Relaxed structures: AgF2

Sheets with different numbers of (001) layers were taken from layered AgF2, stacked as in the bulk. Each sheet stands free in vacuum, and its atoms and in-plane lattice relaxed.

A sheet of AgF2 (Pbca), 2 layers, relaxed in r2SCAN+D3(BJ) (VASP):
12
Lattice="4.9796 0 0 0 5.7455 0 0 0 17.2373" pbc="T T F"
F 3.37 1.139 6.48
F 4.099 4.012 6.48
Ag 4.919 0.009 7.222
Ag 2.55 2.881 7.222
F 0.931 1.725 7.83
F 1.558 4.598 7.83
F 3.421 1.725 9.407
F 4.048 4.598 9.407
Ag 2.43 0.009 10.015
Ag 0.06 2.881 10.015
F 0.88 1.139 10.757
F 1.61 4.012 10.757

A sheet of AgF2 (Pbca), 2 layers, relaxed in rev-vdW-DF2 (VASP):
12
Lattice="4.9821 0 0 0 5.7588 0 0 0 17.2373" pbc="T T F"
F 3.359 1.13 6.413
F 4.115 4.01 6.413
Ag 4.928 0.007 7.168
Ag 2.545 2.887 7.168
F 0.913 1.742 7.809
F 1.578 4.621 7.809
F 3.404 1.742 9.428
F 4.069 4.621 9.428
Ag 2.437 0.007 10.069
Ag 0.054 2.887 10.069
F 0.867 1.13 10.825
F 1.624 4.01 10.825
